SrYGaO4 (I4mm)

This crystal was derived from SrLaGaO4 (I4mm) by replacing La by Y.

We optimised the atoms and lattice with plane-wave PBEsol in VASP, keeping the symmetry. We then ran G0W0@PBE (VASP) and mBJ (VASP) on the result. For comparison we relaxed it with the machine-learned potential SevenNet-0.

Computing times, on virtual CPUs of a shared server
Method | k-points | One run
PBEsol (VASP) | 7×7×7 | 2.7 min on 1 CPU
mBJ (VASP) | 7×7×7 | 7.1 min on 1 CPU
G0W0@PBE (VASP) | 3×3×3 | 7.7 min on 8 CPUs
SevenNet-0 | n/a | under 1 s on 1 CPU
One run is the wall time to compute the 7-atom cell from scratch, at fixed geometry with those k-points, plus any analysis of its bands, orbitals and charges, which differs between methods.

A machine-learned potential finds that this structure, once disturbed, distorts and gains at least 32 meV per atom. The G0W0@PBE k-mesh misses a band edge, which was reached by a step of 0.25 eV along the PBEsol bands. In PBEsol, the valence edge lies off the points of symmetry and was only roughly located, which at times puts the hole mass 10% or more off.

The crystal is tetragonal, I4mm (No. 107), with a = 3.785 Å, c = 12.124 Å. Its sites are O 4b (0, 1/2, 0.4892), 2a (0, 0, 0.8351), 2a (0, 0, 0.1770); Ga 2a (0, 0, 0.0039); Sr 2a (0, 0, 0.6447); Y 2a (0, 0, 0.3609). Ga has 6 O at 1.90 to 2.10 Å.

At 0 K, SevenNet-0 finds it unstable, with imaginary vibration at the zone centre (down to 95i cm⁻¹).

Property | Method and value
Band gap (eV) | PBEsol gives 3.70, G0W0@PBE gives 5.32, mBJ gives 5.16
Formation energy (eV/atom) | PBEsol gives −2.809, SevenNet-0 gives −2.702
Volume per atom (Å³) | PBEsol gives 12.40, SevenNet-0 gives 12.91
Harmonic-mean electron mass (m_e) | PBEsol gives 0.559, mBJ gives 0.731
Harmonic-mean hole mass (m_e) | PBEsol gives 1.64, mBJ gives 1.89

In PBEsol the gap is indirect; the valence edge is mainly O p; the conduction edge is mainly Y d and Sr d.